Relaxed structures: HfZrAg2

In HfZrAg2, every Ag atom was replaced by Cu, Zn or Au. Each began in the structure of HfZrAg2, and the atoms and the lattice relaxed within its symmetry.

HfZrAg2 (P4mm), relaxed in optB88-vdW (VASP):
{"group": "P4mm", "cell": {"a": 3.46, "c": 6.601}, "sites": [["Ag", "1a", 0, 0, 0.5298], ["Ag", "1b", 0.5, 0.5, 0.7614], ["Hf", "1a", 0, 0, 0], ["Zr", "1b", 0.5, 0.5, 0.2832]]}

HfZrAg2 (P4mm), relaxed in vdW-DF3-opt2 (Quantum ESPRESSO):
{"group": "P4mm", "cell": {"a": 3.441, "c": 6.554}, "sites": [["Ag", "1a", 0, 0, 0.53], ["Ag", "1b", 0.5, 0.5, 0.7613], ["Hf", "1a", 0, 0, 0.9994], ["Zr", "1b", 0.5, 0.5, 0.2838]]}

HfZrAg2 (P4mm), relaxed in LAK (VASP):
{"group": "P4mm", "cell": {"a": 3.507, "c": 6.796}, "sites": [["Ag", "1a", 0, 0, 0.5311], ["Ag", "1b", 0.5, 0.5, 0.7615], ["Hf", "1a", 0, 0, 0.0015], ["Zr", "1b", 0.5, 0.5, 0.2803]]}

HfZrAg2 (P4mm), relaxed in LDA (SIESTA):
{"group": "P4mm", "cell": {"a": 3.374, "c": 6.462}, "sites": [["Ag", "1a", 0, 0, 0.532], ["Ag", "1b", 0.5, 0.5, 0.7598], ["Hf", "1a", 0, 0, 0.9985], ["Zr", "1b", 0.5, 0.5, 0.2842]]}

HfZrCu2 (P4mm), relaxed in PBEsol (our DFT code):
{"group": "P4mm", "cell": {"a": 3.245, "c": 6.302}, "sites": [["Cu", "1a", 0, 0, 0.5494], ["Cu", "1b", 0.5, 0.5, 0.7423], ["Hf", "1a", 0, 0, 0.9821], ["Zr", "1b", 0.5, 0.5, 0.3007]]}

HfZrCu2 (P4mm), relaxed in optB88-vdW (VASP):
{"group": "P4mm", "cell": {"a": 3.292, "c": 6.34}, "sites": [["Cu", "1a", 0, 0, 0.5471], ["Cu", "1b", 0.5, 0.5, 0.7453], ["Hf", "1a", 0, 0, 0.9829], ["Zr", "1b", 0.5, 0.5, 0.2992]]}

HfZrCu2 (P4mm), relaxed in vdW-DF3-opt2 (Quantum ESPRESSO):
{"group": "P4mm", "cell": {"a": 3.262, "c": 6.291}, "sites": [["Cu", "1a", 0, 0, 0.5478], ["Cu", "1b", 0.5, 0.5, 0.7446], ["Hf", "1a", 0, 0, 0.9819], ["Zr", "1b", 0.5, 0.5, 0.3001]]}

HfZrCu2 (P4mm), relaxed in LAK (VASP):
{"group": "P4mm", "cell": {"a": 3.343, "c": 6.414}, "sites": [["Cu", "1a", 0, 0, 0.5481], ["Cu", "1b", 0.5, 0.5, 0.7452], ["Hf", "1a", 0, 0, 0.983], ["Zr", "1b", 0.5, 0.5, 0.2982]]}

HfZrCu2 (P4mm), relaxed in HSE06 (our DFT code):
{"group": "P4mm", "cell": {"a": 3.306, "c": 6.339}, "sites": [["Cu", "1a", 0, 0, 0.5479], ["Cu", "1b", 0.5, 0.5, 0.743], ["Hf", "1a", 0, 0, 0.984], ["Zr", "1b", 0.5, 0.5, 0.2996]]}

HfZrCu2 (P4mm), relaxed in LDA (SIESTA):
{"group": "P4mm", "cell": {"a": 3.18, "c": 6.265}, "sites": [["Cu", "1a", 0, 0, 0.552], ["Cu", "1b", 0.5, 0.5, 0.7414], ["Hf", "1a", 0, 0, 0.9809], ["Zr", "1b", 0.5, 0.5, 0.3001]]}

HfZrZn2 (P4mm), relaxed in r2SCAN (our DFT code):
{"group": "P4mm", "cell": {"a": 3.099, "c": 7.634}, "sites": [["Hf", "1a", 0, 0, 0.9946], ["Zn", "1a", 0, 0, 0.5548], ["Zn", "1b", 0.5, 0.5, 0.7368], ["Zr", "1b", 0.5, 0.5, 0.2883]]}

HfZrZn2 (P4mm), relaxed in PBEsol (our DFT code):
{"group": "P4mm", "cell": {"a": 3.03, "c": 7.755}, "sites": [["Hf", "1a", 0, 0, 0.9953], ["Zn", "1a", 0, 0, 0.5498], ["Zn", "1b", 0.5, 0.5, 0.7401], ["Zr", "1b", 0.5, 0.5, 0.2893]]}

HfZrZn2 (P4mm), relaxed in optB88-vdW (VASP):
{"group": "P4mm", "cell": {"a": 3.061, "c": 7.902}, "sites": [["Hf", "1a", 0, 0, 0.9974], ["Zn", "1a", 0, 0, 0.5459], ["Zn", "1b", 0.5, 0.5, 0.744], ["Zr", "1b", 0.5, 0.5, 0.2871]]}

HfZrZn2 (P4mm), relaxed in vdW-DF3-opt2 (Quantum ESPRESSO):
{"group": "P4mm", "cell": {"a": 3.038, "c": 7.792}, "sites": [["Hf", "1a", 0, 0, 0.9956], ["Zn", "1a", 0, 0, 0.5484], ["Zn", "1b", 0.5, 0.5, 0.7419], ["Zr", "1b", 0.5, 0.5, 0.2887]]}

HfZrZn2 (P4mm), relaxed in LAK (VASP):
{"group": "P4mm", "cell": {"a": 3.162, "c": 7.705}, "sites": [["Hf", "1a", 0, 0, 0.9962], ["Zn", "1a", 0, 0, 0.5558], ["Zn", "1b", 0.5, 0.5, 0.7375], ["Zr", "1b", 0.5, 0.5, 0.285]]}

HfZrZn2 (P4mm), relaxed in HSE06 (our DFT code):
{"group": "P4mm", "cell": {"a": 3.091, "c": 7.852}, "sites": [["Hf", "1a", 0, 0, 0.9999], ["Zn", "1a", 0, 0, 0.5479], ["Zn", "1b", 0.5, 0.5, 0.7413], ["Zr", "1b", 0.5, 0.5, 0.2854]]}

HfZrZn2 (P4mm), relaxed in LDA (SIESTA):
{"group": "P4mm", "cell": {"a": 2.952, "c": 7.702}, "sites": [["Hf", "1a", 0, 0, 0.9933], ["Zn", "1a", 0, 0, 0.5513], ["Zn", "1b", 0.5, 0.5, 0.739], ["Zr", "1b", 0.5, 0.5, 0.291]]}

HfZrAu2 (P4mm), relaxed in optB88-vdW (VASP):
{"group": "P4mm", "cell": {"a": 3.529, "c": 6.351}, "sites": [["Au", "1a", 0, 0, 0.5158], ["Au", "1b", 0.5, 0.5, 0.7752], ["Hf", "1a", 0, 0, 0.9937], ["Zr", "1b", 0.5, 0.5, 0.2898]]}

HfZrAu2 (P4mm), relaxed in vdW-DF3-opt2 (Quantum ESPRESSO):
{"group": "P4mm", "cell": {"a": 3.503, "c": 6.313}, "sites": [["Au", "1a", 0, 0, 0.5173], ["Au", "1b", 0.5, 0.5, 0.7736], ["Hf", "1a", 0, 0, 0.9934], ["Zr", "1b", 0.5, 0.5, 0.2901]]}

HfZrAu2 (P4mm), relaxed in LAK (VASP):
{"group": "P4mm", "cell": {"a": 3.565, "c": 6.457}, "sites": [["Au", "1a", 0, 0, 0.5152], ["Au", "1b", 0.5, 0.5, 0.7773], ["Hf", "1a", 0, 0, 0.9924], ["Zr", "1b", 0.5, 0.5, 0.2897]]}

HfZrAu2 (P4mm), relaxed in LDA (SIESTA):
{"group": "P4mm", "cell": {"a": 3.427, "c": 6.264}, "sites": [["Au", "1a", 0, 0, 0.52], ["Au", "1b", 0.5, 0.5, 0.7713], ["Hf", "1a", 0, 0, 0.9939], ["Zr", "1b", 0.5, 0.5, 0.2893]]}

HfZrCu2 (P4mm), held on the lattice of HfZrAg2, relaxed in r2SCAN (our DFT code):
{"group": "P4mm", "cell": {"a": 3.456, "c": 6.584}, "sites": [["Cu", "1a", 0, 0, 0.5475], ["Cu", "1b", 0.5, 0.5, 0.7473], ["Hf", "1a", 0, 0, 0.9811], ["Zr", "1b", 0.5, 0.5, 0.2987]]}

HfZrCu2 (P4mm), held on the lattice of HfZrAg2, relaxed in PBEsol (our DFT code):
{"group": "P4mm", "cell": {"a": 3.423, "c": 6.519}, "sites": [["Cu", "1a", 0, 0, 0.5468], ["Cu", "1b", 0.5, 0.5, 0.7466], ["Hf", "1a", 0, 0, 0.9815], ["Zr", "1b", 0.5, 0.5, 0.2996]]}

HfZrCu2 (P4mm), held on the lattice of HfZrAg2, relaxed in optB88-vdW (VASP):
{"group": "P4mm", "cell": {"a": 3.459, "c": 6.602}, "sites": [["Cu", "1a", 0, 0, 0.5437], ["Cu", "1b", 0.5, 0.5, 0.7507], ["Hf", "1a", 0, 0, 0.983], ["Zr", "1b", 0.5, 0.5, 0.2972]]}

HfZrCu2 (P4mm), held on the lattice of HfZrAg2, relaxed in vdW-DF3-opt2 (Quantum ESPRESSO):
{"group": "P4mm", "cell": {"a": 3.441, "c": 6.555}, "sites": [["Cu", "1a", 0, 0, 0.5452], ["Cu", "1b", 0.5, 0.5, 0.7492], ["Hf", "1a", 0, 0, 0.9814], ["Zr", "1b", 0.5, 0.5, 0.2987]]}

HfZrCu2 (P4mm), held on the lattice of HfZrAg2, relaxed in LAK (VASP):
{"group": "P4mm", "cell": {"a": 3.507, "c": 6.799}, "sites": [["Cu", "1a", 0, 0, 0.5476], ["Cu", "1b", 0.5, 0.5, 0.7479], ["Hf", "1a", 0, 0, 0.9839], ["Zr", "1b", 0.5, 0.5, 0.295]]}

HfZrCu2 (P4mm), held on the lattice of HfZrAg2, relaxed in HSE06 (our DFT code):
{"group": "P4mm", "cell": {"a": 3.459, "c": 6.638}, "sites": [["Cu", "1a", 0, 0, 0.5466], ["Cu", "1b", 0.5, 0.5, 0.746], ["Hf", "1a", 0, 0, 0.9853], ["Zr", "1b", 0.5, 0.5, 0.2966]]}

HfZrCu2 (P4mm), held on the lattice of HfZrAg2, relaxed in LDA (SIESTA):
{"group": "P4mm", "cell": {"a": 3.374, "c": 6.463}, "sites": [["Cu", "1a", 0, 0, 0.5507], ["Cu", "1b", 0.5, 0.5, 0.7453], ["Hf", "1a", 0, 0, 0.9798], ["Zr", "1b", 0.5, 0.5, 0.2987]]}
